Relaxed structures: MgHgSe2

Films of MgHgSe2 with (11-20) faces were cut to different thicknesses. Each has the bulk's composition, and bare surfaces. The in-plane lattice was held at the bulk's, and all atoms relaxed.

The (11-20) surface of MgHgSe2 (P3m1), 4.3 Å film, relaxed in LDA (Quantum ESPRESSO):
8
Lattice="6.8373 0 0 0 7.3484 0 0 0 15.1251" pbc="T T F"
Se 0.985 3.686 6.219
Se 4.332 6.101 6.353
Mg 3.273 4.022 7.192
Hg 6.721 5.787 7.248
Mg 3.273 0.347 7.933
Hg 6.721 2.113 7.877
Se 4.332 2.427 8.772
Se 0.985 0.012 8.907

The (11-20) surface of MgHgSe2 (P3m1), 6.4 Å film, relaxed in LDA (Quantum ESPRESSO):
12
Lattice="6.8373 0 0 0 7.3484 0 0 0 17.2503" pbc="T T F"
Se 0.906 3.469 6.283
Se 4.207 6.319 6.415
Mg 3.256 4.071 6.9
Hg 6.596 5.65 6.922
Mg 3.581 0.075 8.625
Hg 0.272 2.505 8.625
Se 4.331 2.558 8.625
Se 0.981 7.282 8.625
Hg 6.596 5.65 10.328
Mg 3.256 4.071 10.351
Se 4.207 6.319 10.835
Se 0.906 3.469 10.967

The (11-20) surface of MgHgSe2 (P3m1), 8.5 Å film, relaxed in LDA (Quantum ESPRESSO):
16
Lattice="6.8373 0 0 0 7.3484 0 0 0 19.3754" pbc="T T F"
Se 0.898 3.53 6.235
Se 4.198 6.242 6.393
Hg 6.585 5.663 7.027
Mg 3.178 4.083 7.087
Mg 3.552 0.05 8.524
Hg 0.124 2.467 8.466
Se 4.285 2.499 8.707
Se 0.965 7.309 8.664
Se 0.965 3.635 10.712
Se 4.285 6.173 10.668
Mg 3.552 3.725 10.851
Hg 0.124 6.141 10.909
Mg 3.178 0.409 12.288
Hg 6.585 1.988 12.348
Se 4.198 2.568 12.982
Se 0.898 7.204 13.14
